Relaxed structures: NiSi3P4

One point defect at a time was put into NiSi3P4: Ni-on-Si antisite (site 2 of 2); P interstitial; F interstitial. The perfect cell has 32 atoms. Its lattice was held, and the atoms relaxed.

NiSi3P4 (I-42m), relaxed in PBEsol (GPAW):
{"group": "I-42m", "cell": {"a": 5.17, "c": 10.365}, "sites": [["Ni", "2a", 0, 0, 0], ["P", "8i", 0.2409, 0.2409, 0.8817], ["Si", "2b", 0, 0, 0.5], ["Si", "4d", 0, 0.5, 0.25]]}

A neutral Ni-on-Si antisite (site 2 of 2) in NiSi3P4 (I-42m), 32-atom cell, spin-polarized, relaxed in r2SCAN (VASP):
{"group": "I-4m2", "cell": {"a": 7.303, "c": 20.718}, "sites": [["Ni", "2d", 0, 0.5, 0.75], ["Ni", "4e", 0, 0, 0.252], ["Ni", "4f", 0, 0.5, 0.5023], ["P", "8i", 0, 0.2429, 0.1905], ["P", "8i", 0, 0.2505, 0.6905], ["P", "8i", 0, 0.2569, 0.9396], ["P", "8i", 0, 0.2617, 0.4417], ["Si", "2a", 0, 0, 0], ["Si", "2b", 0, 0, 0.5], ["Si", "2c", 0, 0.5, 0.25], ["Si", "16j", 0.2465, 0.2471, 0.6251]]}

A neutral Ni-on-Si antisite (site 2 of 2) in NiSi3P4 (I-42m), 32-atom cell, spin-polarized, relaxed in PBEsol (GPAW):
{"group": "I-4m2", "cell": {"a": 7.311, "c": 20.73}, "sites": [["Ni", "2a", 0, 0, 0], ["Ni", "4e", 0, 0, 0.2476], ["Ni", "4f", 0, 0.5, 0.502], ["P", "8i", 0, 0.2371, 0.6918], ["P", "8i", 0, 0.2422, 0.1896], ["P", "8i", 0, 0.2487, 0.9417], ["P", "8i", 0, 0.259, 0.4409], ["Si", "2b", 0, 0, 0.5], ["Si", "2c", 0, 0.5, 0.25], ["Si", "2d", 0, 0.5, 0.75], ["Si", "16j", 0.2458, 0.2532, 0.8755]]}

A neutral P interstitial in NiSi3P4 (I-42m), 32-atom cell, relaxed in r2SCAN (VASP):
33
Lattice="5.1637 5.1637 0 -5.1637 5.1637 0 5.1637 0 10.359" pbc="T T T"
Si 2.597 7.725 0.069
P 3.956 6.366 1.223
P 0.626 4.532 1.348
P 1.264 9.057 1.294
P 2.3 2.858 1.405
P -1.248 6.406 1.693
Si 0.071 2.623 2.527
Si 2.536 5.087 2.527
Si -2.615 5.003 2.809
Si 0.155 7.773 2.809
P 1.3 1.3 3.99
P 3.858 3.858 3.99
P -1.319 3.698 4.08
P 1.46 6.478 4.08
Ni 2.643 2.515 5.129
Si 0 5.159 5.176
Si 5.166 5.156 5.239
Ni 2.6 7.722 5.362
P 1.378 3.78 6.279
P 3.831 1.328 6.436
P 6.49 3.832 6.486
P 3.869 6.453 6.489
Si 2.526 5.083 7.677
Si 5.239 7.796 7.677
Si 5.155 2.576 7.796
Si 7.746 5.167 7.796
P 1.221 6.301 9.02
P 4.021 9.101 9.02
P 3.829 3.914 9.115
P 6.408 6.493 9.115
Si 3.048 7.274 9.833
Ni 4.667 5.655 10.197
Ni 5.211 10.274 10.355

A neutral F interstitial in NiSi3P4 (I-42m), 32-atom cell, relaxed in r2SCAN (VASP):
33
Lattice="5.1637 5.1637 0 -5.1637 5.1637 0 5.1637 0 10.359" pbc="T T T"
Si 2.598 2.659 0.037
P 3.91 6.419 1.133
P 1.188 9.165 1.146
P 1.226 3.941 1.234
P -1.255 6.433 1.21
Si -0.096 2.62 2.495
Si 2.572 5.224 2.523
Si -2.693 5.267 2.53
Si -0.049 7.853 2.534
P -1.472 3.859 3.78
P 1.392 6.672 3.776
P 1.22 1.455 3.904
P 3.763 3.916 3.952
Si 0.269 4.959 4.561
Ni 1.816 3.396 4.841
Ni 2.627 7.76 5.138
Si 5.166 5.194 5.165
P 6.538 3.851 6.344
P 3.872 6.546 6.413
F 2.367 1.48 6.59
P -0.401 5.688 6.619
P 1.156 4.111 6.756
Si 7.776 5.288 7.591
Si 5.378 2.5 7.717
Si 2.775 5.218 7.889
Si 5.129 7.714 7.929
P 4.001 3.785 9.085
P 3.829 9.13 9.101
P 6.414 6.347 9.171
P 1.372 6.433 9.186
Ni 5.15 0.051 10.245
Si 7.711 7.752 10.331
Ni 5.111 5.132 10.355

A neutral F interstitial in NiSi3P4 (I-42m), 32-atom cell, relaxed in PBEsol (GPAW):
33
Lattice="5.1698 5.1698 0 -5.1698 5.1698 0 5.1698 0 10.3649" pbc="T T T"
Si 2.604 2.663 0.042
P 3.914 6.417 1.133
P 1.174 9.189 1.136
P 1.219 3.95 1.237
P -1.251 6.432 1.208
Si -0.105 2.625 2.501
Si 2.572 5.226 2.535
Si -2.712 5.285 2.531
Si -0.056 7.87 2.534
P -1.499 3.861 3.785
P 1.398 6.698 3.784
P 1.227 1.475 3.919
P 3.763 3.912 3.966
Si 0.258 4.97 4.547
Ni 1.814 3.409 4.821
Si 5.181 5.197 5.164
Ni 2.634 7.765 5.152
P 6.555 3.856 6.347
P 3.885 6.556 6.41
F 2.38 1.506 6.592
P -0.401 5.687 6.629
P 1.174 4.114 6.753
Si 7.789 5.299 7.603
Si 5.392 2.494 7.717
Si 2.803 5.222 7.897
Si 5.145 7.719 7.932
P 4.018 3.767 9.096
P 3.833 9.145 9.098
P 6.418 6.338 9.186
P 1.383 6.43 9.192
Ni 5.148 0.057 10.235
Si 7.711 7.76 10.345
Ni 5.107 5.128 10.36
